Orthorhombic NiZnO4 from first principles

NiZnO4 was modelled from NiCdO4 (Amm2; itself made from CuO2 by substitution) by replacing Cd by Zn.

Structure relaxed by rev-vdW-DF2 in the program VASP.

Computing times, on virtual CPUs of a shared server
Method | k-points | One run
rev-vdW-DF2 (VASP) | 11×14×14 | 3 min on 6 CPUs
One run is the wall time to compute the 6-atom cell from scratch, at fixed geometry with those k-points, plus any analysis of its bands, orbitals and charges, which differs between methods.

A machine-learned potential finds that this structure, once disturbed, distorts and gains at least 225 meV per atom. The density of states is a broadened average over interpolated bands, and can be 20% or more from the value at the Fermi level itself. The properties listed below are for a state with no moment on Ni.

data_NiZnO4
_symmetry_space_group_name_H-M 'Amm2'
_symmetry_Int_Tables_number 38
_cell_length_a 3.685
_cell_length_b 2.953
_cell_length_c 10.393
_cell_angle_alpha 90
_cell_angle_beta 90
_cell_angle_gamma 90
loop_
_atom_site_label
_atom_site_fract_x
_atom_site_fract_y
_atom_site_fract_z
O1 0 0 0.4627
O2 0.5 0 0.5188
O3 0 0 0.225
O4 0.5 0 0.8018
Ni1 0 0 0.8433
Zn1 0.5 0 0.1485

Property | rev-vdW-DF2
Formation energy (eV/atom) | −0.660
Volume per atom (Å³) | 9.42
Density of states at E_F (states/eV per atom) | 0.49

It has no band gap in rev-vdW-DF2, and the states at the Fermi level are mainly O p and Ni d. Local-orbital LDA in the program SIESTA disagrees on the formation energy, giving −0.906 eV/atom.